Relaxed structures: ScFeO3

In ScFeO3, one Sc atom in 8 was replaced by Hf or Pt. All runs used one cell of 40 atoms, in which the atoms and the lattice relaxed.

Hf substituting for Sc in ScFeO3 (R32), 1 in 8, spin-polarized, not the ground state, relaxed in PBE (VASP):
{"group": "R3", "cell": {"a": 10.451, "c": 14.237}, "sites": [["Fe", "3a", 0, 0, 0.0942], ["Fe", "3a", 0, 0, 0.8926], ["Fe", "9b", 0.0007, 0.5004, 0.1044], ["Fe", "9b", 0.0087, 0.5041, 0.892], ["Hf", "3a", 0, 0, 0.604], ["O", "9b", 0.0003, 0.3535, 0.999], ["O", "9b", 0.0021, 0.6542, 0.5015], ["O", "9b", 0.0041, 0.859, 0.005], ["O", "9b", 0.0116, 0.182, 0.8344], ["O", "9b", 0.0181, 0.8308, 0.3341], ["O", "9b", 0.1534, 0.0011, 0.5005], ["O", "9b", 0.1667, 0.0089, 0.1645], ["O", "9b", 0.1673, 0.6797, 0.3346], ["Sc", "3a", 0, 0, 0.3907], ["Sc", "9b", 0.0013, 0.5008, 0.6061], ["Sc", "9b", 0.1663, 0.337, 0.7301]]}

Pt substituting for Sc in ScFeO3 (R32), 1 in 8, spin-polarized, not the ground state, relaxed in PBE (VASP):
{"group": "R3", "cell": {"a": 10.491, "c": 14.166}, "sites": [["Fe", "3a", 0, 0, 0.1035], ["Fe", "3a", 0, 0, 0.8947], ["Fe", "9b", 0.0057, 0.505, 0.8961], ["Fe", "9b", 0.1672, 0.83, 0.4383], ["O", "9b", 0.0004, 0.6533, 0.4989], ["O", "9b", 0.0009, 0.155, 0.5041], ["O", "9b", 0.0048, 0.3561, 0.0033], ["O", "9b", 0.0113, 0.1783, 0.834], ["O", "9b", 0.018, 0.831, 0.3344], ["O", "9b", 0.1495, 0.1467, 0], ["O", "9b", 0.1663, 0.4885, 0.8338], ["O", "9b", 0.1713, 0.6833, 0.3299], ["Pt", "3a", 0, 0, 0.5932], ["Sc", "3a", 0, 0, 0.3921], ["Sc", "9b", 0.0021, 0.4986, 0.3938], ["Sc", "9b", 0.0027, 0.5009, 0.6057]]}
